Relaxed structures: HfZrTi2N4

In HfZrTi2N4, every Ti atom was replaced by Nb or W. Each began in the structure of HfZrTi2N4, and the atoms and the lattice relaxed within its symmetry.

HfZrNb2N4 (I-4m2), unstable to distortion according to a learned potential, relaxed in PBEsol:
{"group": "I-4m2", "cell": {"a": 4.456, "c": 8.893}, "sites": [["Hf", "2b", 0, 0, 0.5], ["N", "4e", 0, 0, 0.2511], ["N", "4f", 0, 0.5, 0.0016], ["Nb", "2a", 0, 0, 0], ["Nb", "2c", 0, 0.5, 0.25], ["Zr", "2d", 0, 0.5, 0.75]]}

HfZrW2N4 (I-4m2), unstable to distortion according to a learned potential, relaxed in PBEsol:
{"group": "I-4m2", "cell": {"a": 4.42, "c": 8.773}, "sites": [["Hf", "2b", 0, 0, 0.5], ["N", "4e", 0, 0, 0.2474], ["N", "4f", 0, 0.5, 0.005], ["W", "2a", 0, 0, 0], ["W", "2c", 0, 0.5, 0.25], ["Zr", "2d", 0, 0.5, 0.75]]}

HfZrW2N4 (I-4m2), held on the lattice of HfZrTi2N4, relaxed in r2SCAN:
{"group": "I-4m2", "cell": {"a": 4.423, "c": 8.806}, "sites": [["Hf", "2b", 0, 0, 0.5], ["N", "4e", 0, 0, 0.2485], ["N", "4f", 0, 0.5, 0.0045], ["W", "2a", 0, 0, 0], ["W", "2c", 0, 0.5, 0.25], ["Zr", "2d", 0, 0.5, 0.75]]}

HfZrW2N4 (I-4m2), held on the lattice of HfZrTi2N4, relaxed in PBEsol:
{"group": "I-4m2", "cell": {"a": 4.394, "c": 8.741}, "sites": [["Hf", "2b", 0, 0, 0.5], ["N", "4e", 0, 0, 0.2474], ["N", "4f", 0, 0.5, 0.0049], ["W", "2a", 0, 0, 0], ["W", "2c", 0, 0.5, 0.25], ["Zr", "2d", 0, 0.5, 0.75]]}
